Crystal record: WPd5Cu4 (P4/mmm)

The starting structure is a calculated one from the Alexandria database (agm003642891).

Structure relaxed by r2SCAN in our DFT code. Also run on that structure: the hybrid HSE06 (our DFT code). Relaxed separately: PBEsol (our DFT code) and the machine-learned potential PET-MAD-S 1.6.

Computing times, on virtual CPUs of a shared AMD EPYC server
Method | k-points | One run
r2SCAN (our DFT code) | 12×12×2 | 83 s on 1 CPU
r2SCAN (VASP) | 12×12×2 | not given
PBEsol (our DFT code) | 12×12×2 | 50 s on 1 CPU
r2SCAN+SOC (our DFT code) | 12×12×2 | 94 s on 2 CPUs
HSE06 (our DFT code) | 11×11×2 | 35 s on 8 CPUs
HISS (our DFT code) | 11×11×2 | 40 s on 8 CPUs
PET-MAD-S 1.6 | n/a | under 1 s on 1 CPU
One run is the wall time to compute the 10-atom cell from scratch, at fixed geometry with those k-points, plus any analysis of its bands, orbitals and charges, which differs between methods.

HSE06 tends to make a metal's bands too wide and its moments too large, so a GGA is often nearer to measurement. The density of states is a broadened average over interpolated bands, and can be 20% or more from the value at the Fermi level itself.

The crystal is tetragonal (P4/mmm). Its primitive cell in extended XYZ format, in Å:
10
Lattice="2.8021 0 0 0 2.8021 0 0 0 17.3248" pbc="T T T"
Cu 0 0 3.641
Cu 0 0 13.684
Cu 0 0 6.984
Cu 0 0 10.34
Pd 1.401 1.401 8.662
Pd 1.401 1.401 1.89
Pd 1.401 1.401 15.435
Pd 1.401 1.401 5.302
Pd 1.401 1.401 12.023
W 0 0 0

Property | Method and value
Formation energy (eV/atom) | r2SCAN gives −0.083, PBEsol gives −0.092, PET-MAD-S 1.6 gives −0.083
Volume per atom (Å³) | r2SCAN gives 13.60, PBEsol gives 13.38, PET-MAD-S 1.6 gives 13.63
Bulk modulus (GPa) | PBEsol gives 200, PET-MAD-S 1.6 gives 165
Density of states at E_F (states/eV per atom) | r2SCAN gives 0.57, HSE06 gives 0.36, PBEsol gives 0.64
Shear modulus (GPa) | PBEsol gives 69, PET-MAD-S 1.6 gives 63
Debye temperature from elasticity (K) | PBEsol gives 338, PET-MAD-S 1.6 gives 324
Highest phonon at Γ (cm⁻¹) | PBEsol gives 244, PET-MAD-S 1.6 gives 232

It has no band gap in r2SCAN. It has none in HSE06 or HISS either. The force field EAM disagrees on the shear modulus, giving 41 GPa.

At 0 K, PBEsol finds no imaginary vibration at the zone centre.